Relaxed structures: Pb4SnS2Te3

One point defect at a time was put into Pb4SnS2Te3: S-on-Te antisite (site 1 of 2); Sn-on-Te antisite (site 1 of 2); S-on-Pb antisite (next to 6 Te). The perfect cell has 30 atoms. Its lattice was held, and the atoms relaxed.

Pb4SnS2Te3 (C2/m), relaxed in PBEsol (VASP):
{"group": "C2/m", "cell": {"a": 7.586, "b": 4.379, "c": 18.026, "beta": 98.06}, "sites": [["Pb", "4i", 0.1084, 0.5, 0.8279], ["Pb", "4i", 0.2028, 0, 0.6092], ["S", "4i", 0.1953, 0.5, 0.0839], ["Sn", "2a", 0, 0, 0], ["Te", "2d", 0, 0.5, 0.5], ["Te", "4i", 0.0948, 0, 0.2819]]}

A neutral S-on-Te antisite (site 1 of 2) in Pb4SnS2Te3 (C2/m), 30-atom cell, relaxed in PBEsol (VASP):
{"group": "C2/m", "cell": {"a": 7.586, "b": 13.138, "c": 18.026, "beta": 98.06}, "sites": [["Pb", "4i", 0.1112, 0.5, 0.8222], ["Pb", "4i", 0.2201, 0, 0.6026], ["Pb", "8j", 0.1058, 0.1688, 0.8263], ["Pb", "8j", 0.1921, 0.3424, 0.6037], ["S", "2d", 0, 0.5, 0.5], ["S", "4i", 0.1892, 0.5, 0.0844], ["S", "8j", 0.1997, 0.1626, 0.0862], ["Sn", "2a", 0, 0, 0], ["Sn", "4g", 0, 0.3397, 0], ["Te", "4h", 0, 0.1667, 0.5], ["Te", "4i", 0.0839, 0, 0.286], ["Te", "8j", 0.1023, 0.3282, 0.2862]]}

A neutral Sn-on-Te antisite (site 1 of 2) in Pb4SnS2Te3 (C2/m), 30-atom cell, relaxed in PBEsol (VASP) (doubtful: the cell's symmetry or starting geometry may have kept it from a lower structure):
{"group": "C2/m", "cell": {"a": 7.586, "b": 13.138, "c": 18.026, "beta": 98.06}, "sites": [["Pb", "4i", 0.1159, 0.5, 0.8243], ["Pb", "4i", 0.2104, 0, 0.603], ["Pb", "8j", 0.1062, 0.1705, 0.8276], ["Pb", "8j", 0.2023, 0.3386, 0.6085], ["S", "4i", 0.1851, 0.5, 0.0832], ["S", "8j", 0.2019, 0.1612, 0.0846], ["Sn", "2a", 0, 0, 0], ["Sn", "2d", 0, 0.5, 0.5], ["Sn", "4g", 0, 0.3423, 0], ["Te", "4h", 0, 0.1699, 0.5], ["Te", "4i", 0.0839, 0, 0.2814], ["Te", "8j", 0.1016, 0.3296, 0.2827]]}

A neutral S-on-Pb antisite (next to 6 Te) in Pb4SnS2Te3 (C2/m), 30-atom cell, relaxed in PBEsol (VASP):
30
Lattice="6.5692 3.7928 0 -6.5692 3.7928 0 -2.1897 1.2643 17.8476" pbc="T T T"
Sn 2.329 3.637 0.05
Sn -6.364 3.75 0.05
Sn -2.137 3.762 0.069
S -4.309 5.016 1.436
S -0.062 5.097 1.462
S 4.314 5.091 1.462
Pb 0.026 2.514 3.098
Pb 2.226 6.151 3.159
Pb -2.024 6.376 3.159
Te -2.148 3.769 4.873
Te 2.192 3.665 5.086
Te -6.458 3.854 5.086
Pb -2.143 1.313 6.816
Pb -0.019 4.993 6.816
S -3.968 4.819 7.565
Te -4.447 2.741 8.807
Te -2.407 6.274 8.807
Te -0.103 2.588 8.937
Pb -2.135 3.761 10.888
Pb 2.087 3.791 10.881
Pb -6.619 3.882 10.881
Te -4.517 5.136 12.711
Te 4.241 5.098 12.786
Te -0.105 5.156 12.786
Pb -4.366 2.532 14.834
Pb -0.046 2.555 14.76
Pb -2.186 6.308 14.834
S -2.251 3.828 16.297
S 2.088 3.856 16.273
S -0.106 7.642 16.273
